Crystal record: Pb3ZnSnTe5 (R3m)

Pb3ZnSnTe5 was built from Pb3CdSnTe5 (R3m; itself made from Pb4SnTe5 by substitution) by replacing Cd by Zn.

Structure relaxed by PBEsol in our DFT code. Relaxed separately: the machine-learned potential PET-OMAD-S and r2SCAN (our DFT code).

Computing times, on virtual CPUs of a shared AMD EPYC server
Method | k-points | One run
PBEsol (our DFT code) | 6×6×6 | 58 s on 1 CPU
r2SCAN (our DFT code) | 6×6×6 | 81 s on 1 CPU
HSE06 (VASP) | 4×4×4 | not given
PET-OMAD-S | n/a | under 1 s on 1 CPU
One run is the wall time to compute the 10-atom cell from scratch, at fixed geometry with those k-points, plus any analysis of its bands, orbitals and charges, which differs between methods. Semilocal runs correct the energies, forces and stresses of HSE06 (VASP) for a coarse k-mesh, and a single run's time leaves them out.

A machine-learned potential finds that this structure, once disturbed, distorts and gains at least 44 meV per atom. A review of the runs doubts the band gap and volume per atom from B3LYP (our DFT code), as this method may have relaxed the cell to another structure than the given one.

{"space_group": "R3m (No. 160, hexagonal axes)", "abc_angstrom": [4.409, 4.409, 54.504], "angles": [90, 90, 120], "sites": [["Zn", "3a", 0, 0, 0.7997], ["Sn", "3a", 0, 0, 0.0018], ["Te", "3a", 0, 0, 0.3017], ["Te", "3a", 0, 0, 0.4929], ["Te", "3a", 0, 0, 0.8976], ["Te", "3a", 0, 0, 0.7014], ["Te", "3a", 0, 0, 0.1062], ["Pb", "3a", 0, 0, 0.4037], ["Pb", "3a", 0, 0, 0.1955], ["Pb", "3a", 0, 0, 0.5994]]}

At 0 K, PBEsol finds no imaginary vibration at the zone centre, though r2SCAN finds it unstable, with imaginary vibration at the zone centre (down to 39i cm⁻¹).

Method | Formation energy (eV/atom) | Volume per atom (Å³) | Bulk modulus (GPa) | Highest TO phonon at Γ (cm⁻¹)
PBEsol | −0.291 | 30.59 | n/a | 134
PET-OMAD-S | −0.299 | 30.57 | 43 | 135
r2SCAN | −0.377 | 31.93 | n/a | 133

It has no band gap in PBEsol. The hybrid B3LYP in our DFT code has no result, as its relaxation didn't settle in 14 steps.